Crystal record: BaFeSTe (Pmm2)

BaFeSTe was modelled from BaCrSTe (Pmm2; itself made from BaNiS2 by substitution) by replacing Cr by Ni, then replacing Ni by Fe.

Method
PBEsol: plane-wave DFT (VASP), gave the structure
PET-OMat-S: machine-learned potential, relaxed for itself
PBE: plane-wave DFT (GPAW), at the PBEsol geometry

Computing times, on virtual CPUs of a shared server
Method | k-points | One run
PBEsol (VASP) | 9×9×4 | not given
PBE (GPAW) | 9×9×4 | 4.9 min on 6 CPUs
PET-OMat-S | n/a | under 1 s on 1 CPU
One run is the wall time to compute the 8-atom cell from scratch, at fixed geometry with those k-points, plus any analysis of its bands, orbitals and charges, which differs between methods.

A machine-learned potential finds that this structure, once disturbed, distorts and gains at least 86 meV per atom. The density of states is a broadened average over interpolated bands, and can be 20% or more from the value at the Fermi level itself. The formation energy's elemental references include the S8 molecule. The spins were started parallel, and another order may lie lower.

Properties
Formation energy (eV/atom): PBEsol gives −0.885, PET-OMat-S gives −0.857
Spin moment per atom (μB): PBEsol gives 0.70, PBE gives 0.72
Volume per atom (Å³): PBEsol gives 25.59, PET-OMat-S gives 28.15
Density of states at E_F (states/eV per atom): PBEsol gives 1.04, PBE gives 0.91

It has no band gap in PBEsol, and the states at the Fermi level are mainly Fe d.

Stability
At 0 K, PET-OMat-S finds it unstable, with imaginary vibration at the zone centre (down to 105i cm⁻¹).

Structure
The crystal is orthorhombic, Pmm2 (No. 25), with a = 4.579 Å, b = 4.770 Å, c = 9.371 Å. Its sites are S 1d (1/2, 1/2, 0.488), 1c (1/2, 0, 0.152); Fe 1b (0, 1/2, 0.594), 1c (1/2, 0, 0.384); Te 1a (0, 0, 0.504), 1b (0, 1/2, 0.864); Ba 1c (1/2, 0, 0.797), 1b (0, 1/2, 0.218).